Computed properties of MgRhNi2C (P4/mmm)

This crystal was derived from MgCoNi2C (P4/mmm) by replacing Co by Rh.

We optimised the atoms and lattice with plane-wave r2SCAN in our DFT code, keeping the symmetry. For comparison we relaxed it with PBEsol (our DFT code).

Computing times, on virtual CPUs of a shared AMD EPYC server
Method | k-points | One run
r2SCAN (our DFT code) | 11×11×11 | 51 s on 1 CPU
PBEsol (our DFT code) | 11×11×11 | 34 s on 1 CPU
OFR2 (VASP) | 11×11×11 | not given
SCAN (GPAW) | 11×11×11 | not given
HSE06 (our DFT code) | 9×9×9 | 51 s on 4 CPUs
PBEsol+DMFT (w2dynamics) | 16×16×16 | not given
One run is the wall time to compute the 5-atom cell from scratch, at fixed geometry with those k-points, plus any analysis of its bands, orbitals and charges, which differs between methods. DMFT's k-points and times are for primitive cells, which can have fewer atoms, and one run covers its bands and all the iterations of its loop.

The properties listed below are for a state with no moment on Ni. The formation energy's elemental references include diamond-cubic C. The plasma energy is the unscreened one, from the bands' slopes on the Fermi surface, which was sampled on a fine grid of its own, and not on the k-mesh. It is not the plasmon's energy, which is shifted by transitions between bands. Among metals that have been measured, Drude fits to optical data mostly come within 10% of such values for simple and noble metals. They are up to about 40% lower for transition metals and their compounds, and lower still for strongly correlated ones. The mean over directions is a root mean square. The product ρλ of resistivity and mean free path follows from the Fermi surface alone, which was sampled on a fine grid of its own, and not on the k-mesh. It assumes one mean free path λ for all electrons, and gives neither ρ nor λ by itself. The smaller it is, the less resistivity a thin film's or wire's surfaces add. As a guide to real films it is rough: among metals that have been measured, fits to resistivity against thickness match it for some, and are larger for most, at times tenfold. The mean over directions is a harmonic one, and can be far from the value in any one direction: here the values in the basal plane and along c differ by a factor of up to 1.6.

Method | Formation energy (eV/atom) | Volume per atom (Å³) | Drude plasma energy (mean over directions), in eV | Resistivity times mean free path, ρλ (mean over directions), in 10⁻¹⁶ Ω m²
r2SCAN | −0.197 | 11.60 | 3.60 | 12.1
PBEsol | −0.212 | 11.48 | 3.56 | 11.8

It has no band gap in r2SCAN. It has none in HSE06 either. Dynamical mean-field theory (PBEsol+DMFT in w2dynamics; U = 8.5 eV and J = 0.93 eV on Ni d; U = 4.5 eV and J = 0.67 eV on Rh d) describes the paramagnet at 600 K. Such results depend on U and J. The paramagnet is a Fermi liquid. It has a mass enhancement of 1.3 and no large unscreened d moment.

At 0 K, PBEsol finds an imaginary vibration in a supercell of 320 atoms, which may only come from too few k-points, though PBEsol in the program VASP finds no imaginary vibration at the zone centre.

The crystal is tetragonal, P4/mmm (No. 123), with a = 3.809 Å, c = 3.998 Å. Its sites are C 1d (1/2, 1/2, 1/2); Mg 1a (0, 0, 0); Rh 1c (1/2, 1/2, 0); Ni 2e (0, 1/2, 1/2).